KICl (Cm)

This crystal was modelled from CsCl2 (C2/m) by replacing Cs by K, then replacing 50% of the Cl by I in an ordered pattern.

Our DFT code relaxed the cell in PBEsol, with our DFT code's soft PAW datasets, plane waves to 420 eV, Gaussian smearing of 0.02 eV. A copy was also relaxed with the hybrid HSE06 (our DFT code) and r2SCAN (our DFT code).

Computing times, on virtual CPUs of a shared AMD EPYC server
Method | k-points | One run
PBEsol (our DFT code) | 5×5×2 | 29 s on 1 CPU
r2SCAN (our DFT code) | 5×5×2 | 27 s on 1 CPU
HSE06 (our DFT code) | 4×4×2 | 2.2 min on 1 CPU
HISS (our DFT code) | 4×4×2 | 2.7 min on 1 CPU
One run is the wall time to compute the 6-atom cell from scratch, at fixed geometry with those k-points, plus any analysis of its bands, orbitals and charges, which differs between methods. Semilocal runs correct the energies, forces and stresses of HSE06 (our DFT code) and HISS (our DFT code) for a coarse k-mesh, and a single run's time leaves them out.

Spin-orbit coupling is left out of the properties listed below, though the crystal holds I. The formation energy's elemental references include the I2 molecule. The HSE06 k-mesh is coarse, which can put its gap about 0.05 eV off.

{"space_group": "Cm (No. 8)", "abc_angstrom": [22.936, 4.524, 4.563], "angles": [90, 91.41, 90], "sites": [["Cl", "2a", 0.3387, 0, 0.8052], ["I", "2a", 0.6907, 0, 0.1766], ["I", "2a", 0.4491, 0, 0.6197], ["Cl", "2a", 0.5492, 0, 0.4234], ["K", "2a", 0.1359, 0, 0.6746], ["K", "2a", 0.8363, 0, 0.3005]]}

At 0 K, PBEsol finds almost no stiffness against one strain, though HSE06 finds no imaginary vibration at the zone centre.

Property | Method and value
Band gap (eV) | PBEsol gives 1.90, HSE06 gives 2.98, r2SCAN gives 2.07
Formation energy (eV/atom) | PBEsol gives −1.318, HSE06 gives −1.322, r2SCAN gives −1.443
Volume per atom (Å³) | PBEsol gives 39.44, HSE06 gives 42.70, r2SCAN gives 41.01
Bulk modulus (GPa) | HSE06 gives 8, r2SCAN gives 9

In PBEsol the gap is direct; the valence edge is mainly I p; the conduction edge is mainly I p and Cl p. VdW-DF3-opt2 in the program Quantum ESPRESSO has no result, as its relaxation didn't settle in 14 steps. Local-orbital rev-vdW-DF2 in the program CP2K has no result, as its relaxation didn't settle in 14 steps.